Relaxed structures: Mg3Zr

In Mg3Zr, every Mg atom was replaced by Al or Sc. Each began in the structure of Mg3Zr, and the atoms and the lattice relaxed within its symmetry.

Mg3Zr (P4/mmm), relaxed in PBEsol (VASP):
{"group": "P4/mmm", "cell": {"a": 3.161, "c": 8.719}, "sites": [["Mg", "1a", 0, 0, 0], ["Mg", "2h", 0.5, 0.5, 0.2499], ["Zr", "1b", 0, 0, 0.5]]}

Mg3Zr (P4/mmm), relaxed in LDA (GPAW):
{"group": "P4/mmm", "cell": {"a": 3.115, "c": 8.619}, "sites": [["Mg", "1a", 0, 0, 0], ["Mg", "2h", 0.5, 0.5, 0.2494], ["Zr", "1b", 0, 0, 0.5]]}

Mg3Zr (P4/mmm), relaxed in r2SCAN-L (VASP):
{"group": "P4/mmm", "cell": {"a": 3.18, "c": 8.577}, "sites": [["Mg", "1a", 0, 0, 0], ["Mg", "2h", 0.5, 0.5, 0.2449], ["Zr", "1b", 0, 0, 0.5]]}

Al3Zr (P4/mmm), relaxed in r2SCAN (VASP):
{"group": "P4/mmm", "cell": {"a": 2.887, "c": 8.499}, "sites": [["Al", "1a", 0, 0, 0], ["Al", "2h", 0.5, 0.5, 0.2405], ["Zr", "1b", 0, 0, 0.5]]}

Al3Zr (P4/mmm), relaxed in PBEsol (VASP):
{"group": "P4/mmm", "cell": {"a": 2.879, "c": 8.519}, "sites": [["Al", "1a", 0, 0, 0], ["Al", "2h", 0.5, 0.5, 0.2436], ["Zr", "1b", 0, 0, 0.5]]}

Al3Zr (P4/mmm), relaxed in LDA (GPAW):
{"group": "P4/mmm", "cell": {"a": 2.852, "c": 8.461}, "sites": [["Al", "1a", 0, 0, 0], ["Al", "2h", 0.5, 0.5, 0.2433], ["Zr", "1b", 0, 0, 0.5]]}

Al3Zr (P4/mmm), relaxed in r2SCAN-L (VASP):
{"group": "P4/mmm", "cell": {"a": 2.878, "c": 8.473}, "sites": [["Al", "1a", 0, 0, 0], ["Al", "2h", 0.5, 0.5, 0.2394], ["Zr", "1b", 0, 0, 0.5]]}

Sc3Zr (P4/mmm), relaxed in r2SCAN-L (VASP):
{"group": "P4/mmm", "cell": {"a": 3.235, "c": 9.223}, "sites": [["Sc", "1a", 0, 0, 0], ["Sc", "2h", 0.5, 0.5, 0.2586], ["Zr", "1b", 0, 0, 0.5]]}

Al3Zr (P4/mmm), held on the lattice of Mg3Zr, relaxed in r2SCAN (VASP):
{"group": "P4/mmm", "cell": {"a": 3.192, "c": 8.669}, "sites": [["Al", "1a", 0, 0, 0], ["Al", "2h", 0.5, 0.5, 0.2538], ["Zr", "1b", 0, 0, 0.5]]}

Al3Zr (P4/mmm), held on the lattice of Mg3Zr, relaxed in PBEsol (VASP):
{"group": "P4/mmm", "cell": {"a": 3.161, "c": 8.719}, "sites": [["Al", "1a", 0, 0, 0], ["Al", "2h", 0.5, 0.5, 0.2587], ["Zr", "1b", 0, 0, 0.5]]}

Al3Zr (P4/mmm), held on the lattice of Mg3Zr, relaxed in LDA (GPAW):
{"group": "P4/mmm", "cell": {"a": 3.115, "c": 8.618}, "sites": [["Al", "1a", 0, 0, 0], ["Al", "2h", 0.5, 0.5, 0.2571], ["Zr", "1b", 0, 0, 0.5]]}

Al3Zr (P4/mmm), held on the lattice of Mg3Zr, relaxed in r2SCAN-L (VASP):
{"group": "P4/mmm", "cell": {"a": 3.179, "c": 8.577}, "sites": [["Al", "1a", 0, 0, 0], ["Al", "2h", 0.5, 0.5, 0.2531], ["Zr", "1b", 0, 0, 0.5]]}
